Relaxed structures: Bi2STeCl2

The amount of Sb in Bi2STeCl2 was varied, by putting it in place of one Te atom in cells of 54 and 24 atoms. In each cell the atoms and the lattice relaxed.

Bi2STeCl2 (P3m1), relaxed in HSE06+D3(BJ) (VASP):
{"group": "P3m1", "cell": {"a": 4.096, "c": 11.916}, "sites": [["Bi", "1a", 0, 0, 0.992], ["Bi", "1b", "1/3", "2/3", 0.523], ["Cl", "1c", "2/3", "1/3", 0.1358], ["Cl", "1c", "2/3", "1/3", 0.665], ["S", "1b", "1/3", "2/3", 0.8808], ["Te", "1a", 0, 0, 0.3728]]}

Sb substituting for Te in Bi2STeCl2 (P3m1), 11.1% Sb, relaxed in r2SCAN+D3(BJ) (our DFT code) (doubtful: the k-mesh, or the interpolation on it, may be too coarse):
{"group": "R3m", "cell": {"a": 12.364, "c": 37.314}, "sites": [["Bi", "3a", 0, 0, 0.3297], ["Bi", "3a", 0, 0, 0.6641], ["Bi", "3a", 0, 0, 0.997], ["Bi", "9b", 0.2158, 0.1079, 0.1738], ["Bi", "9b", 0.221, 0.1105, 0.8425], ["Bi", "9b", 0.2219, 0.4438, 0.1745], ["Bi", "18c", 0, 0.3332, 0.3305], ["Cl", "9b", 0.1063, 0.2125, 0.888], ["Cl", "9b", 0.1084, 0.5542, 0.8877], ["Cl", "9b", 0.1098, 0.2196, 0.3769], ["Cl", "9b", 0.111, 0.5555, 0.2208], ["Cl", "9b", 0.111, 0.2221, 0.0437], ["Cl", "9b", 0.1111, 0.2222, 0.7107], ["S", "9b", 0.2214, 0.4428, 0.9608], ["S", "9b", 0.2218, 0.4437, 0.628], ["S", "9b", 0.2219, 0.1109, 0.628], ["Sb", "3a", 0, 0, 0.1223], ["Te", "3a", 0, 0, 0.459], ["Te", "3a", 0, 0, 0.793], ["Te", "18c", 0.0001, 0.3324, 0.1257]]}

Sb substituting for Te in Bi2STeCl2 (P3m1), 11.1% Sb, relaxed in rVV10 (our DFT code) (doubtful: the k-mesh, or the interpolation on it, may be too coarse):
{"group": "R3m", "cell": {"a": 12.558, "c": 36.653}, "sites": [["Bi", "3a", 0, 0, 0.3298], ["Bi", "3a", 0, 0, 0.6641], ["Bi", "3a", 0, 0, 0.9968], ["Bi", "9b", 0.2157, 0.1078, 0.1739], ["Bi", "9b", 0.2211, 0.1106, 0.8425], ["Bi", "9b", 0.222, 0.4439, 0.1746], ["Bi", "18c", 0.0001, 0.3332, 0.3303], ["Cl", "9b", 0.1077, 0.2154, 0.8894], ["Cl", "9b", 0.1088, 0.5544, 0.8893], ["Cl", "9b", 0.1103, 0.5551, 0.712], ["Cl", "9b", 0.1105, 0.2209, 0.3785], ["Cl", "9b", 0.1105, 0.5552, 0.3789], ["Cl", "9b", 0.1111, 0.2222, 0.5557], ["S", "9b", 0.2215, 0.1107, 0.6266], ["S", "9b", 0.2218, 0.4436, 0.9594], ["S", "9b", 0.2221, 0.4442, 0.6265], ["Sb", "3a", 0, 0, 0.1199], ["Te", "3a", 0, 0, 0.4574], ["Te", "3a", 0, 0, 0.7914], ["Te", "18c", 0.0007, 0.334, 0.7908]]}

Sb substituting for Te in Bi2STeCl2 (P3m1), 25% Sb, spin-polarized, relaxed in r2SCAN+D3(BJ) (our DFT code) (doubtful: the k-mesh, or the interpolation on it, may be too coarse):
{"group": "P3m1", "cell": {"a": 8.196, "c": 12.543}, "sites": [["Bi", "1a", 0, 0, 0.9935], ["Bi", "1c", "2/3", "1/3", 0.5222], ["Bi", "3d", 0.1639, 0.3279, 0.5258], ["Bi", "3d", 0.5004, 0.0008, 0.9906], ["Cl", "1b", "1/3", "2/3", 0.1305], ["Cl", "1b", "1/3", "2/3", 0.6662], ["Cl", "3d", 0.3368, 0.1684, 0.6632], ["Cl", "3d", 0.3403, 0.1701, 0.1315], ["S", "1c", "2/3", "1/3", 0.8821], ["S", "3d", 0.1647, 0.3293, 0.8836], ["Sb", "1a", 0, 0, 0.3674], ["Te", "3d", 0.0013, 0.5006, 0.3773]]}

Sb substituting for Te in Bi2STeCl2 (P3m1), 25% Sb, spin-polarized, relaxed in rVV10 (our DFT code) (doubtful: the k-mesh, or the interpolation on it, may be too coarse):
{"group": "P3m1", "cell": {"a": 8.325, "c": 12.328}, "sites": [["Bi", "1a", 0, 0, 0.9928], ["Bi", "1c", "2/3", "1/3", 0.5227], ["Bi", "3d", 0.1638, 0.3275, 0.5258], ["Bi", "3d", 0.5003, 0.0005, 0.9902], ["Cl", "1b", "1/3", "2/3", 0.1353], ["Cl", "1b", "1/3", "2/3", 0.6704], ["Cl", "3d", 0.3368, 0.1684, 0.6681], ["Cl", "3d", 0.3387, 0.1693, 0.1363], ["S", "1c", "2/3", "1/3", 0.8782], ["S", "3d", 0.1651, 0.3303, 0.8795], ["Sb", "1a", 0, 0, 0.361], ["Te", "3d", 0.0013, 0.5006, 0.3727]]}
